Tetragonal Sr2AlNiO6 from first principles

This crystal was modelled from Sr2FeNiO6 (P4/mmm; itself made from SrCoO3 by substitution) by replacing Fe by Al.

How was it computed?
Structure relaxed by PBEsol in the program VASP. Relaxed separately: the machine-learned potential PET-OMat-S.

Computing times, on virtual CPUs of a shared server
Method | k-points | Work | Runs | Total CPU time
PBEsol (VASP) | 8×8×4 | 4 cells of 10 atoms, relaxed | 30 | 2.7 h
PET-OMat-S | n/a | 4 cells of 10 atoms, relaxed, some with phonons and elastic constants | 99 | 0.5 min
This crystal was computed as one of a series. A total includes any relaxation, mostly from another method's geometry, and further runs for band edges, spin states, other properties or references, whose cells and meshes can differ.

In a related crystal, the spin moment per atom still moved on a denser k-mesh. PBEsol often misses the gap of magnetic compounds like this one. The density of states is a broadened average over interpolated bands, and can be 20% or more from the value at the Fermi level itself. The spins were started parallel, and another order may lie lower.

What does the calculation predict?
Property | PBEsol | PET-OMat-S
Formation energy (eV/atom) | −2.192 | n/a
Spin moment per atom (μB) | 0.11 | n/a
Volume per atom (Å³) | 10.83 | 11.53
Bulk modulus (GPa) | n/a | 121
Density of states at E_F (states/eV per atom) | 0.83 | n/a

It has no band gap in PBEsol, and the states at the Fermi level are mainly O p and Ni d. Local-orbital PBE in the program CP2K has no result, as it didn't converge within the allowed steps.

What is known of its stability?
At 0 K, PET-OMat-S finds no imaginary vibration in a supercell of 40 atoms.

Where are the atoms?
{"space_group": "P4/mmm (No. 123)", "abc_angstrom": [3.791, 3.791, 7.537], "angles": [90, 90, 90], "sites": [["O", "2f", 0, 0.5, 0], ["O", "2h", 0.5, 0.5, 0.2557], ["O", "2e", 0, 0.5, 0.5], ["Al", "1c", 0.5, 0.5, 0], ["Ni", "1d", 0.5, 0.5, 0.5], ["Sr", "2g", 0, 0, 0.2539]]}